Relaxed structures from a DFT study of La on Ge's site in GeSi (F-43m)

They can include metastable forms and reference structures, such as a clean host or a free molecule. Learned potentials proposed many of the starting structures, and made any amorphous part.

A periodic cell (Ge63LaSi64, charge -1), relaxed in r2SCAN:
128
Lattice="-11.0936 0 11.0936 0 11.0936 11.0936 -11.0936 11.0936 0" pbc="T T T"
Ge -5.542 2.779 2.776
Ge -8.335 5.554 2.783
Ge -11.045 8.318 2.772
Ge -14.062 11.093 2.977
Si -9.699 9.756 4.146
Si -4.158 4.175 4.159
Si -6.938 6.946 4.156
Si -12.475 12.486 4.161
Ge -8.318 2.791 5.54
Ge -2.778 2.78 5.547
Ge -5.548 5.56 5.548
Ge -8.327 8.337 5.536
Ge -13.901 8.306 5.606
Ge -11.11 11.087 5.561
Ge -5.551 11.102 5.552
Ge -8.326 13.863 5.557
Ge -11.103 16.636 5.56
Ge -5.667 0.009 5.668
Si -6.937 4.182 6.936
Si -4.156 6.946 6.938
Si -9.72 6.953 6.918
Si -6.936 9.715 6.938
Si -15.265 12.488 6.939
Si -9.716 12.48 6.943
Si -12.493 15.259 6.948
Si -12.501 9.709 6.958
Ge -11.07 2.852 8.248
Ge -5.543 2.789 8.318
Ge -8.316 5.589 8.315
Ge -2.783 5.555 8.338
Ge -11.101 8.319 8.33
Ge -5.533 8.338 8.329
Ge -13.883 11.101 8.336
Ge -8.327 11.091 8.33
Ge -11.102 13.868 8.329
Ge -5.555 13.863 8.328
Ge -8.336 16.65 8.337
Ge -8.443 -0.001 8.443
Ge -13.882 5.53 8.351
Si -9.693 4.193 9.692
Si -12.49 6.933 9.717
Si -6.92 6.954 9.718
Si -15.274 9.714 9.719
Si -9.715 9.709 9.717
Si -4.144 9.755 9.702
Si -18.028 12.497 9.695
Si -12.49 12.487 9.716
Si -6.941 12.482 9.718
Si -15.267 15.269 9.724
Si -9.719 15.258 9.72
Si -12.458 18.038 9.692
Ge -8.252 2.85 11.071
Ge -11.097 5.544 11.099
Ge -13.875 8.324 11.098
Ge -8.327 8.319 11.103
Ge -2.775 8.315 11.055
Ge -16.662 11.101 11.103
Ge -11.104 11.094 11.104
Ge -5.559 11.087 11.112
Ge -13.88 13.867 11.101
Ge -8.328 13.868 11.104
Ge -11.107 16.643 11.107
Ge -5.556 16.637 11.101
Ge -16.63 16.664 11.121
La -11.922 21.979 11.927
Si -20.713 12.501 12.329
Si -12.476 4.135 12.477
Si -15.259 6.934 12.484
Si -9.715 6.933 12.492
Si -18.056 9.707 12.48
Si -12.492 9.71 12.492
Si -6.953 9.708 12.503
Si -15.268 12.484 12.489
Si -9.716 12.486 12.491
Si -4.154 12.482 12.476
Si -12.488 15.244 12.489
Si -18.013 15.294 12.496
Si -6.944 15.26 12.492
Si -9.688 18.038 12.456
Si -15.244 18.052 12.516
Si -13.413 19.867 13.424
Ge -19.411 11.155 13.844
Ge -22.137 13.824 13.815
Ge -13.857 5.544 13.857
Ge -16.648 8.331 13.86
Ge -11.097 8.324 13.877
Ge -5.6 8.302 13.902
Ge -13.876 11.1 13.878
Ge -8.333 11.1 13.884
Ge -16.653 13.871 13.878
Ge -11.1 13.867 13.882
Ge -19.444 16.625 13.888
Ge -13.881 16.606 13.879
Si -12.526 18.066 15.233
Si -12.483 6.933 15.26
Si -15.262 9.71 15.261
Si -9.717 9.713 15.275
Si -18.029 12.482 15.265
Si -12.487 12.484 15.27
Si -6.937 12.49 15.264
Si -20.83 15.23 15.266
Si -15.269 15.246 15.272
Si -9.725 15.272 15.267
Si -18.076 18.017 15.286
Si -15.41 20.768 15.412
Ge -13.861 8.33 16.646
Ge -11.127 16.674 16.621
Ge -11.101 11.1 16.663
Ge -13.874 13.871 16.658
Ge -16.656 16.639 16.659
Ge -19.439 19.416 16.678
Si -15.264 12.481 18.031
Si -9.693 12.499 18.027
Si -18.046 15.259 18.048
Si -12.491 15.298 18.009
Si -12.481 9.706 18.054
Si -20.83 18.037 18.051
Si -15.282 18.017 18.079
Si -18.14 20.818 18.141
Ge -13.841 11.154 19.412
Ge -16.675 19.416 19.44
Ge -22.147 19.461 19.465
Si -12.321 12.496 20.709
Si -15.261 15.228 20.83
Si -18.05 18.037 20.83
Si -21.007 20.953 21.002
Ge -13.808 13.82 22.135
Ge -19.464 19.462 22.143

A periodic cell (Ge63LaSi64, charge -1), relaxed in r2SCAN:
128
Lattice="-11.0936 0 11.0936 0 11.0936 11.0936 -11.0936 11.0936 0" pbc="T T T"
Ge -8.252 8.28 0.072
Ge -2.752 0.121 2.754
Ge -5.546 2.785 2.778
Ge -8.297 5.549 2.796
Ge -11.028 8.277 2.844
Si -4.152 4.181 4.153
Si -6.926 6.961 4.167
Si -9.673 9.765 4.153
Si -12.441 12.543 4.154
Ge -8.311 2.78 5.547
Ge -2.776 2.785 5.547
Ge -5.546 5.556 5.546
Ge -8.332 8.333 5.547
Ge -13.868 8.35 5.539
Ge -11.1 11.109 5.541
Ge -5.548 11.091 5.547
Si -6.938 4.179 6.94
Si -9.715 6.94 6.932
Si -4.167 6.962 6.926
Si -12.482 9.724 6.935
Si -6.941 9.715 6.937
Si -15.267 12.486 6.916
Si -9.706 12.501 6.924
Si -12.48 15.27 6.917
Ge -8.329 0.112 8.331
Ge -5.545 2.783 8.315
Ge -2.796 5.549 8.297
Ge -13.867 5.571 8.317
Ge -8.325 5.566 8.328
Ge -11.094 8.334 8.318
Ge -5.549 8.335 8.328
Ge -0.075 8.281 8.252
Ge -16.648 8.352 8.317
Ge -13.873 11.113 8.312
Ge -8.32 11.115 8.321
Ge -11.102 13.878 8.315
Ge -11.133 2.765 8.372
Si -9.705 4.163 9.707
Si -12.473 6.948 9.712
Si -6.928 6.941 9.718
Si -15.251 9.725 9.703
Si -9.703 9.721 9.705
Si -4.156 9.765 9.671
Si -18.032 12.539 9.741
Si -12.484 12.49 9.702
Si -6.922 12.5 9.707
Si -9.694 15.25 9.695
Si -15.267 15.268 9.705
Si -12.489 17.995 9.697
Ge -2.841 8.28 11.019
Ge -13.816 2.768 11.052
Ge -8.369 2.766 11.136
Ge -11.091 5.551 11.095
Ge -13.868 8.334 11.092
Ge -8.316 8.335 11.095
Ge -16.645 11.109 11.086
Ge -11.091 11.106 11.095
Ge -5.54 11.108 11.102
Ge -13.872 13.877 11.085
Ge -8.312 13.877 11.103
Ge -16.66 16.622 11.113
Ge -11.093 16.617 11.094
La -11.097 21.056 11.103
Si -20.942 12.393 12.339
Si -4.154 12.54 12.445
Si -12.48 4.165 12.481
Si -15.256 6.942 12.471
Si -9.709 6.948 12.476
Si -12.481 9.721 12.482
Si -6.933 9.723 12.485
Si -18.033 9.767 12.515
Si -15.263 12.499 12.481
Si -9.7 12.49 12.486
Si -12.492 15.249 12.493
Si -18.059 15.252 12.484
Si -6.917 15.269 12.48
Si -15.269 18.029 12.485
Si -9.7 17.997 12.49
Si -13.216 20.095 13.209
Ge -11.047 2.772 13.818
Ge -19.442 11.197 13.84
Ge -13.858 5.568 13.861
Ge -8.313 5.573 13.87
Ge -16.64 8.335 13.856
Ge -11.09 8.334 13.869
Ge -5.534 8.351 13.872
Ge -13.865 11.114 13.867
Ge -8.309 11.113 13.876
Ge -16.649 13.884 13.873
Ge -11.084 13.877 13.875
Ge -13.864 16.652 13.868
Si -15.249 9.716 15.247
Si -20.794 15.257 15.221
Si -15.208 20.856 15.212
Si -12.468 6.942 15.258
Si -9.701 9.724 15.253
Si -18.019 12.491 15.264
Si -12.48 12.499 15.264
Si -6.912 12.483 15.271
Si -15.252 15.268 15.254
Si -9.702 15.266 15.269
Si -12.481 18.024 15.277
Si -18.025 18.063 15.255
Ge -13.857 8.335 16.638
Ge -11.084 11.108 16.646
Ge -19.409 13.887 16.631
Ge -22.165 16.626 16.621
Ge -16.639 16.663 16.641
Ge -16.628 22.171 16.639
Ge -8.312 8.354 16.652
Ge -13.87 13.884 16.653
Ge -11.107 16.62 16.664
Si -12.517 9.767 18.031
Si -15.263 12.489 18.019
Si -9.739 12.537 18.034
Si -18.027 15.27 18.028
Si -20.794 18.035 18.013
Si -15.253 18.062 18.028
Si -12.481 15.25 18.062
Si -18.053 20.863 18.058
Ge -13.839 11.195 19.443
Ge -16.629 13.887 19.41
Ge -19.414 16.654 19.416
Si -20.086 20.104 20.081
Si -15.217 15.253 20.797
Si -18.008 18.03 20.798
Si -12.339 12.391 20.943
Ge -16.616 16.625 22.168

A periodic cell (Ge26LaSi27, charge -1), relaxed in r2SCAN:
54
Lattice="-8.3202 0 8.3202 0 8.3202 8.3202 -8.3202 8.3202 0" pbc="T T T"
La -8.432 8.379 1.143
Ge -8.193 5.518 2.719
Ge -2.851 0.056 2.829
Ge -0.075 2.854 2.85
Si -4.17 4.172 4.105
Si -6.913 6.941 4.156
Si -9.737 9.73 4.204
Ge -2.819 2.805 5.547
Ge -5.53 5.532 5.54
Ge -8.328 8.31 5.546
Si -7.017 4.144 6.817
Si -12.54 9.661 6.834
Si -9.748 6.911 6.896
Si -4.119 6.948 6.907
Si -6.917 9.714 6.913
Si -9.684 12.519 6.89
Ge -5.683 2.675 8.143
Ge -8.334 5.529 8.274
Ge -2.8 5.484 8.266
Ge -11.124 8.33 8.263
Ge -5.544 8.29 8.293
Ge -8.332 11.09 8.278
Si -12.486 6.913 9.646
Si -4.152 9.726 9.636
Si -12.613 12.354 9.587
Si -6.876 12.481 9.599
Si -9.743 4.159 9.662
Si -6.947 6.915 9.678
Si -9.715 9.693 9.661
Si -14.535 10.487 10.409
Si -10.442 14.486 10.45
Ge -5.556 5.491 11.033
Ge -11.147 11.056 11
Ge -5.551 11.083 11.044
Ge -11.084 5.57 11.067
Ge -13.8 8.277 11.105
Ge -8.334 8.305 11.06
Si -9.802 12.56 12.314
Si -6.967 9.729 12.441
Si -9.702 6.94 12.491
Si -12.449 9.697 12.483
Si -15.269 12.53 12.505
Si -12.566 15.247 12.456
Ge -8.445 11.109 13.74
Ge -13.861 11.093 13.835
Ge -11.138 13.865 13.809
Ge -5.672 8.267 13.854
Ge -11.033 8.366 13.892
Ge -16.595 13.947 13.926
Si -12.46 12.477 15.23
Si -9.518 9.62 15.294
Si -15.4 15.432 15.411
Ge -11.043 11.04 16.54
Ge -13.878 13.896 16.52

A periodic cell (Ge26LaSi27, charge +1), relaxed in r2SCAN:
54
Lattice="-8.3202 0 8.3202 0 8.3202 8.3202 -8.3202 8.3202 0" pbc="T T T"
La -8.795 8.289 1.107
Si -4.133 4.176 4.048
Si -6.965 6.973 4.053
Si -9.66 9.668 4.072
Ge -2.755 2.767 5.42
Ge -5.55 5.555 5.409
Ge -8.319 8.302 5.513
Ge -8.247 2.733 5.564
Ge -13.994 8.363 5.724
Si -4.22 7.017 6.778
Si -9.618 12.459 6.777
Si -6.878 4.213 6.881
Si -9.698 6.925 6.911
Si -6.94 9.713 6.892
Si -12.409 9.756 6.892
Ge -2.676 5.669 7.971
Ge -5.273 3.031 8.244
Ge -8.287 5.545 8.284
Ge -11.073 8.328 8.288
Ge -5.562 8.312 8.273
Ge -8.336 11.087 8.278
Si -9.691 4.142 9.634
Si -12.476 6.919 9.63
Si -4.142 9.693 9.629
Si -14.902 10.016 9.643
Si -6.913 12.466 9.624
Si -6.923 6.938 9.687
Si -9.688 9.698 9.688
Si -12.264 12.695 9.858
Si -10.523 14.419 10.227
Ge -8.25 2.816 11.043
Ge -11.056 5.558 11.01
Ge -13.826 8.34 11.012
Ge -5.527 11.076 11.033
Ge -5.557 5.6 11.145
Ge -8.291 8.323 11.079
Ge -11.043 11.053 11.126
Ge -8.323 13.743 11.086
Ge -2.996 8.255 11.225
Si -9.691 6.927 12.436
Si -12.5 9.711 12.467
Si -6.888 9.709 12.461
Si -15.237 12.506 12.492
Si -9.671 12.417 12.56
Si -12.633 15.265 12.699
Ge -11.028 8.366 13.811
Ge -8.238 5.635 13.852
Ge -13.859 11.097 13.854
Ge -11.102 13.83 13.891
Si -9.519 9.582 15.247
Si -12.474 12.453 15.278
Si -15.471 15.428 15.46
Ge -11.011 11.015 16.546
Ge -13.912 13.902 16.551

A periodic cell (Ge63LaSi64, atomic moments summing to 0.5 μB), relaxed in r2SCAN:
128
Lattice="-11.0936 0 11.0936 0 11.0936 11.0936 -11.0936 11.0936 0" pbc="T T T"
Ge -2.738 0.166 2.751
Ge -5.551 2.799 2.775
Ge -8.319 5.579 2.777
Ge -11.095 8.206 2.924
Si -4.154 4.181 4.159
Si -6.927 6.956 4.165
Si -9.701 9.737 4.166
Si -12.427 12.553 4.185
Ge -8.295 2.787 5.525
Ge -5.542 5.558 5.549
Ge -8.325 13.866 5.545
Ge -2.768 2.803 5.558
Ge -11.076 5.455 5.624
Ge -13.854 8.292 5.58
Ge -8.33 8.317 5.554
Ge -11.1 11.098 5.558
Ge -5.553 11.095 5.556
Si -6.926 4.173 6.933
Si -9.709 6.924 6.945
Si -4.159 6.958 6.932
Si -12.477 9.707 6.949
Si -6.94 9.711 6.942
Si -15.238 12.478 6.919
Si -9.709 12.489 6.942
Si -12.472 15.281 6.947
Ge -8.15 0.094 8.159
Ge -5.514 2.792 8.304
Ge -13.851 5.53 8.329
Ge -8.319 5.543 8.328
Ge -2.766 5.584 8.325
Ge -16.638 8.31 8.332
Ge -11.092 8.312 8.33
Ge -5.55 8.319 8.332
Ge -13.863 11.098 8.326
Ge -8.323 11.099 8.33
Ge -11.1 13.871 8.326
Ge -5.538 13.864 8.33
Ge -8.322 16.63 8.326
Ge -11.092 2.707 8.389
Si -9.702 4.149 9.708
Si -12.475 6.927 9.717
Si -6.934 6.927 9.717
Si -15.249 9.708 9.71
Si -9.704 9.707 9.71
Si -4.162 9.739 9.699
Si -17.988 12.517 9.705
Si -12.474 12.481 9.715
Si -6.934 12.488 9.714
Si -9.706 15.248 9.713
Si -15.235 15.267 9.704
Si -12.445 18.048 9.724
Ge -13.824 2.773 11.056
Ge -16.626 5.54 11.097
Ge -11.088 5.535 11.098
Ge -2.891 8.231 11.089
Ge -19.387 8.338 11.067
Ge -13.863 8.319 11.096
Ge -8.321 8.315 11.098
Ge -16.637 11.095 11.09
Ge -11.093 11.085 11.1
Ge -5.55 11.096 11.106
Ge -19.456 13.819 11.097
Ge -13.868 13.861 11.093
Ge -8.318 13.869 11.105
Ge -16.693 16.566 11.089
Ge -11.098 16.623 11.104
La -11.337 21.133 11.425
Si -20.94 12.427 12.36
Si -4.176 12.546 12.438
Si -12.483 4.165 12.489
Si -15.256 6.945 12.484
Si -9.709 6.931 12.482
Si -18.04 9.739 12.491
Si -12.481 9.707 12.488
Si -6.938 9.707 12.486
Si -15.255 12.48 12.486
Si -9.706 12.48 12.481
Si -18.069 15.196 12.48
Si -12.484 15.237 12.491
Si -6.941 15.276 12.481
Si -15.329 17.932 12.494
Si -9.721 18.043 12.459
Si -13.309 20.089 13.313
Ge -19.467 11.156 13.823
Ge -22.141 13.882 13.841
Ge -13.862 5.563 13.867
Ge -16.643 8.339 13.863
Ge -11.088 8.321 13.871
Ge -13.865 11.095 13.873
Ge -8.316 11.098 13.87
Ge -16.658 13.842 13.878
Ge -11.086 13.859 13.874
Ge -19.411 16.632 13.859
Ge -13.876 16.601 13.886
Ge -16.658 19.39 13.863
Si -6.909 12.474 15.248
Si -20.793 15.263 15.25
Si -9.697 15.259 15.245
Si -15.155 20.764 15.168
Si -12.478 6.945 15.26
Si -15.257 9.717 15.26
Si -9.701 9.71 15.255
Si -18.047 12.459 15.258
Si -12.479 12.481 15.263
Si -15.262 15.22 15.269
Si -18.038 18.015 15.262
Si -12.488 17.909 15.36
Ge -11.088 5.546 16.633
Ge -13.858 8.338 16.646
Ge -11.083 11.095 16.643
Ge -16.641 16.626 16.646
Ge -19.416 19.407 16.643
Ge -16.566 22.165 16.58
Ge -13.87 13.843 16.666
Si -17.94 20.783 17.949
Si -12.488 9.74 18.043
Si -9.7 12.514 18
Si -18.027 15.242 18.035
Si -20.796 18.007 18.024
Si -15.258 18.007 18.05
Si -15.253 12.458 18.051
Si -12.47 15.18 18.09
Ge -11.061 8.341 19.39
Ge -13.819 11.155 19.47
Si -20.519 20.798 20.518
Si -15.239 15.252 20.806
Si -18.019 18.002 20.805
Si -12.347 12.386 20.963

A periodic cell (Ge63LaSi64, atomic moments summing to 0.5 μB), relaxed in r2SCAN:
128
Lattice="-11.0936 0 11.0936 0 11.0936 11.0936 -11.0936 11.0936 0" pbc="T T T"
Ge -2.716 2.717 0.001
Ge -11.092 13.816 2.724
Ge -5.577 2.787 2.803
Ge -2.774 5.544 2.778
Ge -8.322 5.584 2.773
Ge -11.126 8.345 2.798
Ge -2.936 0.099 2.94
Si -9.7 9.743 4.146
Si -4.167 4.17 4.172
Si -6.933 6.959 4.168
Si -12.486 12.521 4.197
Ge -8.326 2.803 5.543
Ge -8.33 8.341 5.545
Ge -11.105 16.563 5.495
Ge -2.798 2.788 5.583
Ge -11.097 5.549 5.558
Ge -5.549 5.56 5.554
Ge -13.863 8.318 5.551
Ge -11.102 11.098 5.55
Si -6.938 4.18 6.942
Si -9.708 6.947 6.933
Si -4.165 6.96 6.938
Si -12.483 9.712 6.939
Si -6.932 9.721 6.933
Si -9.705 12.484 6.93
Si -15.28 12.477 6.95
Si -12.49 15.263 6.951
Ge -5.537 2.805 8.331
Ge -13.864 5.539 8.335
Ge -8.324 5.564 8.327
Ge -2.768 5.586 8.328
Ge -16.609 8.294 8.332
Ge -11.097 8.323 8.324
Ge -5.544 8.342 8.332
Ge -13.874 11.096 8.323
Ge -8.321 11.098 8.325
Ge -11.098 13.863 8.32
Ge -8.306 16.606 8.31
Ge -8.357 0.19 8.365
Ge -11.141 2.784 8.359
Si -9.704 4.168 9.707
Si -12.477 6.934 9.714
Si -6.93 6.947 9.712
Si -15.246 9.705 9.713
Si -9.707 9.71 9.709
Si -4.146 9.744 9.701
Si -12.481 12.478 9.708
Si -6.928 12.484 9.708
Si -9.701 15.242 9.704
Si -15.24 15.284 9.716
Si -12.462 18.057 9.738
Si -18.004 12.559 9.766
La -10.788 21.137 10.82
Ge -11.096 5.541 11.1
Ge -5.553 5.551 11.101
Ge -19.272 8.218 11.089
Ge -13.866 8.314 11.101
Ge -8.323 8.323 11.099
Ge -2.796 8.346 11.126
Ge -16.632 11.099 11.091
Ge -11.094 11.091 11.098
Ge -5.547 11.099 11.106
Ge -19.442 13.886 11.145
Ge -13.864 13.87 11.089
Ge -8.317 13.863 11.101
Ge -11.087 16.63 11.09
Ge -5.484 16.557 11.111
Si -20.92 12.42 12.336
Si -12.485 4.154 12.487
Si -15.252 6.924 12.481
Si -9.711 6.935 12.481
Si -18.027 9.741 12.49
Si -12.481 9.706 12.484
Si -6.936 9.711 12.485
Si -15.252 12.492 12.483
Si -9.705 12.478 12.485
Si -4.193 12.521 12.489
Si -18.032 15.269 12.489
Si -12.48 15.254 12.483
Si -6.946 15.261 12.493
Si -15.261 18.018 12.486
Si -9.732 18.054 12.466
Si -12.761 20.807 12.759
Ge -19.459 11.163 13.819
Ge -8.332 5.542 13.87
Ge -16.638 8.322 13.861
Ge -11.097 8.315 13.871
Ge -5.549 8.32 13.867
Ge -13.862 11.1 13.866
Ge -8.319 11.095 13.877
Ge -16.645 13.872 13.867
Ge -11.086 13.87 13.867
Ge -13.865 16.64 13.866
Si -18.026 12.467 15.241
Si -20.81 15.199 15.207
Si -9.712 15.282 15.245
Si -18.025 18.019 15.241
Si -12.477 6.925 15.257
Si -15.248 9.714 15.251
Si -9.708 9.705 15.251
Si -12.479 12.492 15.256
Si -6.945 12.475 15.285
Si -15.252 15.253 15.256
Si -12.483 18.016 15.263
Si -15.339 20.79 15.343
Ge -13.857 8.322 16.64
Ge -8.328 8.295 16.618
Ge -16.634 11.098 16.638
Ge -11.087 11.098 16.637
Ge -19.41 13.854 16.624
Ge -13.864 13.872 16.649
Ge -16.637 16.641 16.64
Ge -16.718 22.161 16.725
Si -20.789 17.927 17.939
Si -12.49 9.743 18.03
Si -15.238 12.467 18.03
Si -9.761 12.555 18.01
Si -18.013 15.23 18.015
Si -12.482 15.263 18.039
Si -15.236 18.017 18.027
Si -18.139 20.753 18.146
Ge -11.088 8.23 19.286
Ge -16.621 13.854 19.414
Ge -13.817 11.163 19.463
Si -19.955 20.107 19.959
Si -15.199 15.194 20.813
Si -17.925 17.918 20.792
Si -12.33 12.403 20.932

A periodic cell (Ge26LaSi27, atomic moments summing to 0.5 μB), relaxed in r2SCAN:
54
Lattice="-8.3202 0 8.3202 0 8.3202 8.3202 -8.3202 8.3202 0" pbc="T T T"
La -9.114 8.212 0.924
Ge -8.237 5.527 2.715
Si -4.117 4.179 4.083
Si -6.905 6.972 4.099
Si -9.672 9.691 4.112
Ge -2.746 2.786 5.482
Ge -5.512 5.557 5.476
Ge -8.312 8.295 5.518
Ge -5.716 0.033 5.702
Si -6.891 4.18 6.865
Si -9.706 6.915 6.902
Si -4.134 6.981 6.859
Si -12.448 9.736 6.882
Si -6.924 9.702 6.896
Si -9.636 12.49 6.855
Ge -2.69 5.601 8.189
Ge -5.402 2.89 8.262
Ge -8.292 5.525 8.272
Ge -11.091 8.314 8.273
Ge -5.543 8.296 8.281
Ge -8.316 11.08 8.283
Si -15.082 9.779 9.534
Si -9.681 4.122 9.643
Si -12.478 6.914 9.647
Si -4.13 9.687 9.642
Si -6.888 12.478 9.615
Si -6.927 6.922 9.681
Si -9.69 9.681 9.667
Si -12.382 12.579 9.733
Si -10.574 14.328 10.54
Ge -11.049 5.548 11.014
Ge -13.838 8.346 11.014
Ge -16.571 11.058 11.007
Ge -5.509 11.094 11.037
Ge -5.575 5.539 11.111
Ge -8.296 8.316 11.069
Ge -11.077 11.046 11.059
Ge -11.324 16.608 11.299
Si -9.686 6.919 12.443
Si -12.483 9.696 12.446
Si -6.901 9.729 12.433
Si -9.732 12.515 12.415
Si -15.275 12.466 12.473
Si -12.689 15.248 12.675
Ge -11.044 8.358 13.802
Ge -13.856 11.082 13.831
Ge -8.29 11.143 13.76
Ge -11.128 13.844 13.869
Ge -16.572 13.932 13.871
Si -9.518 9.666 15.127
Si -12.486 12.452 15.258
Si -15.501 15.454 15.473
Ge -11.012 11.024 16.532
Ge -13.907 13.919 16.537

A periodic cell (Ge26LaSi27, charge -1), relaxed in r2SCAN:
54
Lattice="-8.3202 0 8.3202 0 8.3202 8.3202 -8.3202 8.3202 0" pbc="T T T"
Ge -2.669 0.106 2.649
Ge -5.521 2.837 2.735
Ge -8.239 5.513 2.812
Si -4.127 4.226 4.131
Si -6.894 6.998 4.135
Si -9.659 9.771 4.131
Ge -5.38 0.048 5.347
Ge -2.744 2.824 5.514
Ge -5.517 5.581 5.539
Ge -8.317 8.342 5.525
Ge -11.095 5.571 5.551
Si -6.925 4.187 6.895
Si -9.699 6.958 6.92
Si -4.114 6.977 6.943
Si -12.462 9.744 6.878
Si -6.912 9.731 6.912
Si -9.664 12.512 6.921
Ge -5.659 2.661 8.267
Ge -11.056 2.82 8.268
Ge -13.835 5.62 8.251
Ge -8.307 5.564 8.299
Ge -5.534 8.338 8.319
Ge -11.089 8.354 8.286
Ge -8.302 11.102 8.313
Ge -11.233 13.696 8.317
La -8.853 15.647 8.542
Si -15.479 9.597 9.51
Si -4.142 9.779 9.647
Si -6.896 12.542 9.634
Si -9.7 4.204 9.708
Si -6.922 6.947 9.701
Si -12.486 7.002 9.699
Si -9.698 9.714 9.697
Si -12.628 12.326 9.694
Si -10.569 14.366 10.612
Ge -8.273 2.781 11.034
Ge -13.917 8.432 11.018
Ge -5.56 5.525 11.082
Ge -11.065 5.629 11.081
Ge -8.288 8.351 11.091
Ge -11.119 11.051 11.089
Si -12.348 15.241 12.32
Si -9.686 7.003 12.509
Si -12.487 9.686 12.497
Si -6.904 9.773 12.451
Si -15.273 12.491 12.467
Si -9.753 12.495 12.456
Ge -8.337 11.12 13.837
Ge -8.257 5.608 13.866
Ge -11.013 8.434 13.937
Ge -13.845 11.133 13.861
Si -15.047 15.387 15.078
Si -12.452 12.522 15.262
Si -9.535 9.758 15.382

A periodic cell (Ge26LaSi27, charge +1), relaxed in HSE06:
54
Lattice="-8.3202 0 8.3202 0 8.3202 8.3202 -8.3202 8.3202 0" pbc="T T T"
Ge -2.749 0.344 2.719
Ge -5.575 2.908 2.743
Ge -8.363 5.499 2.944
Si -4.159 4.258 4.142
Si -6.93 7.015 4.155
Si -9.64 9.858 4.215
Ge -5.286 0.094 5.273
Ge -5.558 5.59 5.545
Ge -8.268 2.662 5.627
Ge -2.761 2.908 5.558
Ge -11.043 5.496 5.579
Ge -8.337 8.351 5.55
Si -6.923 4.171 6.913
Si -9.698 6.95 6.93
Si -4.166 7.014 6.916
Si -12.416 9.743 6.891
Si -6.945 9.751 6.923
Si -9.673 12.58 6.984
Ge -5.647 2.646 8.255
Ge -11.027 2.797 8.271
Ge -8.315 5.546 8.301
Ge -13.833 5.595 8.288
Ge -11.084 8.335 8.301
Ge -5.57 8.351 8.313
Ge -8.336 11.111 8.323
Ge -2.968 5.481 8.351
La -8.524 15.456 8.463
Si -15.47 9.591 9.514
Si -4.24 9.859 9.616
Si -9.72 4.214 9.705
Si -12.5 7.012 9.708
Si -6.943 6.95 9.681
Si -9.718 9.725 9.706
Si -12.614 12.317 9.679
Si -7.001 12.582 9.661
Si -10.481 14.786 10.464
Ge -8.288 2.789 11.006
Ge -5.59 5.495 11.024
Ge -13.94 8.428 11.023
Ge -11.091 5.622 11.078
Ge -8.31 8.336 11.07
Ge -11.113 11.077 11.104
Si -12.27 15.096 12.254
Si -6.905 9.745 12.406
Si -9.72 7.012 12.485
Si -12.493 9.688 12.479
Si -15.256 12.464 12.456
Si -9.689 12.333 12.592
Ge -8.296 5.588 13.81
Ge -13.867 11.099 13.85
Ge -11.036 8.429 13.925
Si -14.86 15.244 14.843
Si -12.484 12.471 15.241
Si -9.534 9.613 15.448

A periodic cell (Ge26LaSi27, net moment 1 μB), relaxed in HSE06:
54
Lattice="-8.3202 0 8.3202 0 8.3202 8.3202 -8.3202 8.3202 0" pbc="T T T"
Ge -2.667 0.242 2.652
Ge -5.553 2.866 2.743
Ge -8.329 5.463 2.92
Si -4.152 4.244 4.132
Si -6.931 7.007 4.141
Si -9.643 9.827 4.167
Ge -5.305 0.06 5.293
Ge -2.76 2.866 5.53
Ge -5.553 5.584 5.535
Ge -8.335 8.352 5.538
Ge -8.285 2.679 5.622
Ge -11.069 5.529 5.562
Si -6.926 4.179 6.915
Si -9.705 6.956 6.925
Si -4.157 7.004 6.912
Si -12.446 9.745 6.882
Si -6.933 9.743 6.916
Si -9.67 12.545 6.942
Ge -5.634 2.672 8.271
Ge -11.047 2.809 8.262
Ge -2.929 5.453 8.304
Ge -13.848 5.601 8.277
Ge -8.316 5.56 8.302
Ge -11.094 8.347 8.294
Ge -5.554 8.349 8.316
Ge -8.329 11.104 8.315
La -8.588 15.526 8.562
Si -15.468 9.629 9.523
Si -4.189 9.824 9.63
Si -9.72 4.213 9.702
Si -12.508 7.012 9.7
Si -6.936 6.954 9.69
Si -9.716 9.725 9.703
Si -12.604 12.358 9.684
Si -6.966 12.553 9.66
Si -10.539 14.588 10.513
Ge -8.279 2.807 11.024
Ge -13.939 8.436 11.021
Ge -5.569 5.529 11.055
Ge -11.09 5.63 11.073
Ge -8.305 8.346 11.079
Ge -11.111 11.088 11.098
Si -12.27 15.168 12.258
Si -6.899 9.744 12.437
Si -9.717 7.014 12.489
Si -12.497 9.706 12.478
Si -15.265 12.497 12.452
Si -9.699 12.36 12.592
Ge -8.294 5.598 13.823
Ge -13.871 11.123 13.848
Ge -11.04 8.437 13.922
Si -14.944 15.289 14.919
Si -12.48 12.497 15.246
Si -9.547 9.637 15.45

A periodic cell (Ge26LaSi27, charge -1), relaxed in HSE06:
54
Lattice="-8.3202 0 8.3202 0 8.3202 8.3202 -8.3202 8.3202 0" pbc="T T T"
Ge -2.66 2.666 0.056
Ge -5.573 2.821 2.802
Ge -2.8 5.579 2.78
Ge -8.305 11.102 2.798
Ge -2.93 0.05 2.977
Si -6.957 7.002 4.125
Si -4.194 4.228 4.188
Si -9.737 9.776 4.196
Ge -0.084 5.504 5.515
Ge -8.349 8.349 5.549
Ge -8.375 2.776 5.611
Ge -2.804 2.839 5.587
Ge -11.078 5.529 5.562
Ge -5.579 5.63 5.557
Ge -5.529 11.059 5.554
Ge -5.635 0.106 5.675
Si -6.942 4.203 6.929
Si -9.713 6.949 6.941
Si -4.155 7.002 6.937
Si -6.942 9.713 6.944
Si -12.494 9.784 7
Si -9.751 12.537 7.014
La -7.781 15.659 8.093
Ge -8.33 5.563 8.341
Ge -11.105 8.336 8.323
Ge -8.335 11.1 8.328
Ge -5.4 13.702 8.323
Ge -5.583 2.821 8.368
Ge -2.815 5.616 8.388
Ge -5.551 8.349 8.355
Si -15.42 9.755 9.568
Si -9.709 4.185 9.746
Si -12.525 6.982 9.702
Si -6.938 6.955 9.725
Si -9.725 9.73 9.73
Si -12.515 12.523 9.701
Si -6.975 12.518 9.718
Si -4.173 9.74 9.76
Si -9.921 15.398 9.861
Ge -13.947 8.439 11.027
Ge -5.546 5.566 11.103
Ge -8.321 8.339 11.117
Ge -11.117 11.133 11.096
Ge -8.398 13.933 11.089
Si -9.745 6.996 12.507
Si -12.475 9.695 12.467
Si -6.977 9.768 12.514
Si -15.223 12.489 12.499
Si -9.692 12.49 12.494
Si -12.605 15.245 12.638
Ge -11.046 8.433 13.941
Si -14.396 14.369 14.348
Si -12.331 12.327 15.267
Si -9.49 9.59 15.456
